Tetragonal ScMgAu2 from first principles

This crystal was derived from CaMgAu2 (P4/mmm) by replacing Ca by Sc.

We optimised the atoms and lattice with plane-wave r2SCAN in our DFT code, keeping the symmetry. For comparison we relaxed it with the hybrid HSE06 (our DFT code).

Computing times, on virtual CPUs of a shared AMD EPYC server
Method | k-points | One run
r2SCAN (our DFT code) | 11×11×5 | 19 s on 1 CPU
r2SCAN (VASP) | 11×11×5 | not given
MS-B86bl (VASP) | 11×11×5 | not given
r2SCAN+SOC (our DFT code) | 11×11×5 | 48 s on 1 CPU
HSE06 (our DFT code) | 9×9×4 | 47 s on 2 CPUs
One run is the wall time to compute the 4-atom cell from scratch, at fixed geometry with those k-points, plus any analysis of its bands, orbitals and charges, which differs between methods.

The plasma energy is the unscreened one, from the bands' slopes on the Fermi surface, which was sampled on a fine grid of its own, and not on the k-mesh. It is not the plasmon's energy, which is shifted by transitions between bands. Among metals that have been measured, Drude fits to optical data mostly come within 10% of such values for simple and noble metals. They are up to about 40% lower for transition metals and their compounds, and lower still for strongly correlated ones. The mean over directions is a root mean square. Spin-orbit coupling can matter with Au: in tests on metals with 5d elements, it lowered the plasma energy by 5% typically and 17% at most. The product ρλ of resistivity and mean free path follows from the Fermi surface alone, which was sampled on a fine grid of its own, and not on the k-mesh. It assumes one mean free path λ for all electrons, and gives neither ρ nor λ by itself. The smaller it is, the less resistivity a thin film's or wire's surfaces add. As a guide to real films it is rough: among metals that have been measured, fits to resistivity against thickness match it for some, and are larger for most, at times tenfold. The mean over directions is a harmonic one. Spin-orbit coupling can matter with Au: in tests on W and Pt, it raised ρλ by 10 to 25%. HSE06 tends to make a metal's bands too wide and its moments too large, so a GGA is often nearer to measurement.

The crystal is tetragonal (P4/mmm). Its primitive cell in extended XYZ format, in Å:
4
Lattice="3.3012 0 0 0 3.3012 0 0 0 6.802" pbc="T T T"
Mg 0 0 3.401
Sc 0 0 0
Au 1.651 1.651 1.7
Au 1.651 1.651 5.102

Property | Method and value
Formation energy (eV/atom) | r2SCAN gives −0.758, HSE06 gives −0.736
Volume per atom (Å³) | r2SCAN gives 18.53, HSE06 gives 18.80
Drude plasma energy (mean over directions), in eV | r2SCAN gives 6.57
Resistivity times mean free path, ρλ (mean over directions), in 10⁻¹⁶ Ω m² | r2SCAN gives 9.6

It has no band gap in r2SCAN. It has none in HSE06 either.

At 0 K, PBEsol in our DFT code finds no imaginary vibration in a supercell of 128 atoms.